Relaxed structures: KLaTi2O6

Biaxial strain was applied to KLaTi2O6 in the (100) plane. Positive strain is tensile. The atoms and the rest of the lattice relaxed, so that the only stress is the imposed one.

KLaTi2O6 (P4/mmm), -3% biaxial strain in the (100) plane, relaxed in LDA (VASP):
{"group": "Pmmm", "cell": {"a": 3.736, "b": 3.931, "c": 7.515}, "sites": [["K", "1g", 0, 0.5, 0.5], ["La", "1e", 0, 0.5, 0], ["O", "1b", 0.5, 0, 0], ["O", "1d", 0.5, 0, 0.5], ["O", "2q", 0, 0, 0.2293], ["O", "2t", 0.5, 0.5, 0.2302], ["Ti", "2s", 0.5, 0, 0.2558]]}

KLaTi2O6 (P4/mmm), -1.5% biaxial strain in the (100) plane, relaxed in LDA (VASP):
{"group": "Pmmm", "cell": {"a": 3.794, "b": 3.89, "c": 7.631}, "sites": [["K", "1g", 0, 0.5, 0.5], ["La", "1e", 0, 0.5, 0], ["O", "1b", 0.5, 0, 0], ["O", "1d", 0.5, 0, 0.5], ["O", "2q", 0, 0, 0.2292], ["O", "2t", 0.5, 0.5, 0.2295], ["Ti", "2s", 0.5, 0, 0.2561]]}

KLaTi2O6 (P4/mmm), +1.5% biaxial strain in the (100) plane, relaxed in LDA (VASP):
{"group": "Pmmm", "cell": {"a": 3.816, "b": 3.909, "c": 7.863}, "sites": [["K", "1e", 0, 0.5, 0], ["La", "1g", 0, 0.5, 0.5], ["O", "1b", 0.5, 0, 0], ["O", "1d", 0.5, 0, 0.5], ["O", "2q", 0, 0, 0.2713], ["O", "2t", 0.5, 0.5, 0.2714], ["Ti", "2s", 0.5, 0, 0.243]]}

KLaTi2O6 (P4/mmm), +3% biaxial strain in the (100) plane, relaxed in LDA (VASP):
{"group": "Pmmm", "cell": {"a": 3.782, "b": 3.967, "c": 7.98}, "sites": [["K", "1e", 0, 0.5, 0], ["La", "1g", 0, 0.5, 0.5], ["O", "1b", 0.5, 0, 0], ["O", "1d", 0.5, 0, 0.5], ["O", "2q", 0, 0, 0.2715], ["O", "2t", 0.5, 0.5, 0.2719], ["Ti", "2s", 0.5, 0, 0.2424]]}

KLaTi2O6 (P4/mmm), +3% biaxial strain in the (100) plane, other dimensions held, relaxed in LDA (VASP):
{"group": "Pmmm", "cell": {"a": 3.852, "b": 3.967, "c": 7.98}, "sites": [["K", "1e", 0, 0.5, 0], ["La", "1g", 0, 0.5, 0.5], ["O", "1b", 0.5, 0, 0], ["O", "1d", 0.5, 0, 0.5], ["O", "2q", 0, 0, 0.2716], ["O", "2t", 0.5, 0.5, 0.2728], ["Ti", "2s", 0.5, 0, 0.2435]]}
